Relaxed structures: CaAg2In

Films of CaAg2In with (10-10) faces were cut to different thicknesses. Each has the bulk's composition, and bare surfaces. Indices refer to the conventional cell of the ordered crystal (P63/mmc). The in-plane lattice was held at the bulk's, and all atoms relaxed.

CaAg2In (P63/mmc), relaxed in PBEsol:
{"group": "P6_3/mmc", "cell": {"a": 4.746, "c": 9.011}, "sites": [["Ag", "4f", "1/3", "2/3", 0.5871], ["Ca", "2c", "1/3", "2/3", 0.25], ["In", "2a", 0, 0, 0]]}

CaAg2In (P63/mmc), relaxed in r2SCAN+D4:
{"group": "P6_3/mmc", "cell": {"a": 4.775, "c": 9.075}, "sites": [["Ag", "4f", "1/3", "2/3", 0.5874], ["Ca", "2c", "1/3", "2/3", 0.25], ["In", "2a", 0, 0, 0]]}

The (10-10) surface of CaAg2In (P63/mmc), 4.1 Å film, relaxed in r2SCAN:
8
Lattice="4.791 0 0 0 9.1296 0 0 0 15.7424" pbc="T T F"
Ag 0 5.444 6.547
Ag 0 8.25 6.547
Ca 0 2.282 6.589
In 2.396 0 7.871
In 2.396 4.565 7.871
Ag 0 0.879 9.196
Ag 0 3.685 9.196
Ca 0 6.847 9.153

The (10-10) surface of CaAg2In (P63/mmc), 4.1 Å film, relaxed in PBEsol:
8
Lattice="4.7464 0 0 0 9.0114 0 0 0 15.7424" pbc="T T F"
Ca 0 2.253 6.558
Ag 0 5.373 6.598
Ag 0 8.144 6.598
In 2.373 0 7.871
In 2.373 4.506 7.871
Ag 0 0.867 9.145
Ag 0 3.639 9.145
Ca 0 6.759 9.184

The (10-10) surface of CaAg2In (P63/mmc), 4.1 Å film, relaxed in r2SCAN+D4:
8
Lattice="4.7748 0 0 0 9.0749 0 0 0 15.7424" pbc="T T F"
Ag 0 5.411 6.545
Ag 0 8.202 6.545
Ca 0 2.269 6.583
In 2.387 0 7.871
In 2.387 4.537 7.871
Ag 0 0.873 9.198
Ag 0 3.664 9.198
Ca 0 6.806 9.159

The (10-10) surface of CaAg2In (P63/mmc), 8.2 Å film, relaxed in r2SCAN:
16
Lattice="4.791 0 0 0 9.1296 0 0 0 19.8561" pbc="T T F"
Ca 0 2.282 6.64
Ag 0 5.466 6.668
Ag 0 8.228 6.668
In 2.396 0.104 7.689
In 2.396 4.461 7.689
Ag 0 0.777 9.346
Ag 0 3.788 9.346
Ca 0 6.847 9.359
Ca 2.396 2.282 10.497
Ag 2.396 5.341 10.51
Ag 2.396 8.353 10.51
In 0 4.668 12.167
In 0 9.026 12.167
Ag 2.396 0.902 13.188
Ag 2.396 3.663 13.188
Ca 2.396 6.847 13.216

The (10-10) surface of CaAg2In (P63/mmc), 8.2 Å film, relaxed in PBEsol:
16
Lattice="4.7464 0 0 0 9.0114 0 0 0 19.8561" pbc="T T F"
Ca 0 2.253 6.651
Ag 0 5.39 6.695
Ag 0 8.127 6.695
In 2.373 0.094 7.728
In 2.373 4.411 7.728
Ag 0 0.772 9.332
Ag 0 3.733 9.332
Ca 0 6.759 9.354
Ca 2.373 2.253 10.503
Ag 2.373 5.278 10.524
Ag 2.373 8.239 10.524
In 0 4.6 12.128
In 0 8.917 12.128
Ag 2.373 0.884 13.161
Ag 2.373 3.622 13.161
Ca 2.373 6.759 13.205

The (10-10) surface of CaAg2In (P63/mmc), 8.2 Å film, relaxed in r2SCAN+D4:
16
Lattice="4.7748 0 0 0 9.0749 0 0 0 19.8561" pbc="T T F"
Ca 0 2.269 6.632
Ag 0 5.43 6.666
Ag 0 8.182 6.666
In 2.387 0.112 7.696
In 2.387 4.426 7.696
Ag 0 0.776 9.347
Ag 0 3.761 9.347
Ca 0 6.806 9.349
Ca 2.387 2.269 10.507
Ag 2.387 5.314 10.509
Ag 2.387 8.299 10.509
In 0 4.649 12.16
In 0 8.963 12.16
Ag 2.387 0.893 13.19
Ag 2.387 3.645 13.19
Ca 2.387 6.806 13.224

The (10-10) surface of CaAg2In (P63/mmc), 12.3 Å film, relaxed in r2SCAN:
24
Lattice="4.791 0 0 0 9.1296 0 0 0 23.9697" pbc="T T F"
Ca 0 2.282 6.55
Ag 0 5.454 6.653
Ag 0 8.241 6.653
In 2.396 0.129 7.698
In 2.396 4.436 7.698
Ag 0 0.804 9.257
Ag 0 3.761 9.257
Ca 0 6.847 9.347
Ag 2.396 5.308 10.526
Ag 2.396 8.386 10.526
Ca 2.396 2.282 10.661
In 0 0 11.985
In 0 4.565 11.985
Ca 2.396 6.847 13.309
Ag 2.396 0.743 13.443
Ag 2.396 3.821 13.443
Ca 0 2.282 14.623
Ag 0 5.369 14.712
Ag 0 8.326 14.712
In 2.396 4.693 16.272
In 2.396 9.001 16.272
Ag 0 0.889 17.317
Ag 0 3.676 17.317
Ca 0 6.847 17.42

The (10-10) surface of CaAg2In (P63/mmc), 12.3 Å film, relaxed in PBEsol:
24
Lattice="4.7464 0 0 0 9.0114 0 0 0 23.9697" pbc="T T F"
Ca 0 2.253 6.603
Ag 0 5.38 6.691
Ag 0 8.137 6.691
In 2.373 0.103 7.752
In 2.373 4.403 7.752
Ag 0 0.794 9.275
Ag 0 3.711 9.275
Ca 0 6.759 9.353
Ag 2.373 5.251 10.555
Ag 2.373 8.266 10.555
Ca 2.373 2.253 10.658
In 0 0 11.985
In 0 4.506 11.985
Ca 2.373 6.759 13.312
Ag 2.373 0.745 13.415
Ag 2.373 3.761 13.415
Ca 0 2.253 14.616
Ag 0 5.3 14.695
Ag 0 8.217 14.695
In 2.373 4.609 16.218
In 2.373 8.908 16.218
Ag 0 0.874 17.278
Ag 0 3.632 17.278
Ca 0 6.759 17.367

The (10-10) surface of CaAg2In (P63/mmc), 12.3 Å film, relaxed in r2SCAN+D4:
24
Lattice="4.7748 0 0 0 9.0749 0 0 0 23.9697" pbc="T T F"
Ca 0 2.269 6.55
Ag 0 5.419 6.657
Ag 0 8.194 6.657
In 2.387 0.135 7.71
In 2.387 4.402 7.71
Ag 0 0.802 9.265
Ag 0 3.735 9.265
Ca 0 6.806 9.344
Ag 2.387 5.283 10.533
Ag 2.387 8.329 10.533
Ca 2.387 2.269 10.666
In 0 0 11.985
In 0 4.537 11.985
Ca 2.387 6.806 13.303
Ag 2.387 0.746 13.437
Ag 2.387 3.792 13.437
Ca 0 2.269 14.626
Ag 0 5.34 14.705
Ag 0 8.273 14.705
In 2.387 4.672 16.26
In 2.387 8.94 16.26
Ag 0 0.881 17.312
Ag 0 3.656 17.312
Ca 0 6.806 17.42
